La2GaAl2As (Imm2)

The starting structure is that of LaAlSi (I4_1md), with Si replaced by equal parts of Ga and As in one ordered arrangement.

Method
Structure relaxed by PBEsol in a DFT program. Relaxed separately: the machine-learned potential MACE-MPA-0.

Computing times, on virtual CPUs of a shared Intel Xeon (Granite Rapids) server
Method | k-points | One run
PBEsol | 9×9×9 | 3.5 min on 1 CPU
r2SCAN | 9×9×9 | 3.6 min on 1 CPU
MACE-MPA-0 | n/a | under 1 s on 1 CPU
One run is the wall time to compute the 6-atom cell from scratch, at fixed geometry with those k-points, plus any analysis of its bands, orbitals and charges, which differs between methods.

The density of states is a broadened average over interpolated bands, and can be 20% or more from the value at the Fermi level itself.

Structure
{"space_group": "Imm2 (No. 44)", "abc_angstrom": [4.329, 4.342, 14.696], "angles": [90, 90, 90], "sites": [["Al", "2a", 0, 0, 0.961], ["Al", "2b", 0.5, 0, 0.2058], ["Ga", "2b", 0.5, 0, 0.0396], ["As", "2a", 0, 0, 0.7926], ["La", "2b", 0, 0.5, 0.1269], ["La", "2a", 0, 0, 0.3741]]}

Stability
At 0 K, MACE-MPA-0 finds no imaginary vibration in a supercell of 24 atoms.

Properties
Property | PBEsol | MACE-MPA-0
Formation energy (eV/atom) | −0.752 | −0.750
Volume per atom (Å³) | 23.02 | 23.51
Bulk modulus (GPa) | n/a | 69
Density of states at E_F (states/eV per atom) | 0.24 | n/a

It has no band gap in PBEsol.